Crystal record: La6SnPbO4 (Cmmm)

This crystal was built from La3SnO2 (I4/mmm) by replacing 50% of the Sn by Pb in an ordered pattern.

How was it computed?
Structure relaxed by r2SCAN in our DFT code. Relaxed separately: the hybrid HSE06 (our DFT code), PBEsol (our DFT code) and the machine-learned potential SevenNet-0.

Computing times, on virtual CPUs of a shared AMD EPYC server
Method | k-points | One run
r2SCAN (our DFT code) | 6×5×6 | 1.9 min on 1 CPU
PBEsol (our DFT code) | 6×5×6 | 81 s on 1 CPU
MS-B86bl (VASP) | 6×5×6 | not given
revTPSS (VASP) | 6×5×6 | not given
HSE06 (our DFT code) | 6×5×6 | 58 s on 8 CPUs
SevenNet-0 | n/a | under 1 s on 1 CPU
One run is the wall time to compute the 12-atom cell from scratch, at fixed geometry with those k-points, plus any analysis of its bands, orbitals and charges, which differs between methods.

HSE06 tends to make a metal's bands too wide and its moments too large, so a GGA is often nearer to measurement. The density of states is a broadened average over interpolated bands, and can be 20% or more from the value at the Fermi level itself. The k-mesh alone can make changes of about 3% in the density of states, so its trend here is hardly resolved.

Where are the atoms?
data_La6SnPbO4
_symmetry_space_group_name_H-M 'Cmmm'
_symmetry_Int_Tables_number 65
_cell_length_a 6.833
_cell_length_b 12.257
_cell_length_c 6.834
_cell_angle_alpha 90
_cell_angle_beta 90
_cell_angle_gamma 90
loop_
_atom_site_label
_atom_site_fract_x
_atom_site_fract_y
_atom_site_fract_z
O1 0 0.3032 0.5
O2 0 0.1962 0
Pb1 0 0 0.5
Sn1 0 0.5 0
La1 0 0 0
La2 0 0.5 0.5
La3 0.25 0.25 0.2497

What does the calculation predict?
Method | Formation energy (eV/atom) | Volume per atom (Å³) | Density of states within 0.4 eV of E_F (states/eV per atom)
r2SCAN | −2.397 | 23.85 | 0.41
HSE06 | −2.283 | 23.62 | 0.31
PBEsol | −2.229 | 23.03 | 0.46
SevenNet-0 | −2.260 | 23.35 | n/a

It has no band gap in r2SCAN, and the states at the Fermi level are mainly La d. It has none in HSE06 either.

What is known of its stability?
At 0 K, r2SCAN finds no imaginary vibration at the zone centre, though PBEsol finds it unstable against strain.